Tetragonal Li2Be2PSb from first principles

Li2Be2PSb was derived from Li2Be2PAs (P4mm) by replacing As by Sb.

Method
The geometry is from r2SCAN (VASP, 520 eV cutoff) under symmetry constraints. Values from the hybrid HSE06 (VASP) follow a separate relaxation.

Computing times, on virtual CPUs of a shared Intel Xeon server
Method | k-points | One run
r2SCAN (VASP) | 8×8×5 | not given
SCAN (GPAW) | 8×8×5 | 2.4 min on 2 CPUs
HSE06 (VASP) | 4×4×3 | not given
HSEsol (VASP) | 4×4×3 | not given
One run is the wall time to compute the 6-atom cell from scratch, at fixed geometry with those k-points, plus any analysis of its bands, orbitals and charges, which differs between methods. Semilocal runs correct the energies, forces and stresses of HSE06 (VASP) and HSEsol (VASP) for a coarse k-mesh, and a single run's time leaves them out.

Spin-orbit coupling is left out of the properties listed below, though the crystal holds Sb. The formation energy's elemental references include orthorhombic P. For the thermal conductivity, force constants were fitted to randomly displaced supercells, with k-meshes of their own, for the phonons' Boltzmann equation with three-phonon, four-phonon and isotope scattering. The crystal is perfect, ordered and at its 0 K volume, and conduction and scattering by electrons are left out. With r2SCAN or PBEsol, half of about 90 measured crystals came within a fifth and nine in ten within a factor of 2, not counting the softest and most anharmonic, for which no value is given. Heat that tunnels between modes is added, by Wigner's formula. Where no program gave Born charges under r2SCAN, PBEsol's were used, which in eleven tests changed a value by up to 4%. Where vibrations are sensitive to thermal motion, as here, PBEsol has typically come out a sixth too low. A random alloy can conduct several times less than an ordered one, and tens of times less if its masses differ widely. A learned potential lacks long-range dipole forces, and is typically 10 to 25% from DFT. The HSE06 k-mesh is coarse, which can put its gap about 0.05 eV off.

Structure
Tetragonal, P4mm (No. 99), with a = 3.826 Å, c = 6.363 Å
Li 1a (0, 0, 0.989), 1b (1/2, 1/2, 0.285)
Be 2c (0, 1/2, 0.679)
P 1b (1/2, 1/2, 0.876)
Sb 1a (0, 0, 0.430)

Properties
Property | r2SCAN | HSE06
Band gap (eV) | 0.94 | 1.15
Formation energy (eV/atom) | −0.428 | −0.418
Volume per atom (Å³) | 15.52 | 15.33
Mean lattice thermal conductivity at 300 K (W/(m K)) | 3.64 | n/a

In r2SCAN the gap is indirect; the valence edge is mainly Sb p and P p. PBEsol in the program VASP disagrees on the band gap, giving 0.52 eV. All-electron PBEsol in the program FLEUR disagrees on the band gap, giving 0.55 eV.

Stability
At 0 K, PBEsol in the program VASP finds no imaginary vibration at the zone centre.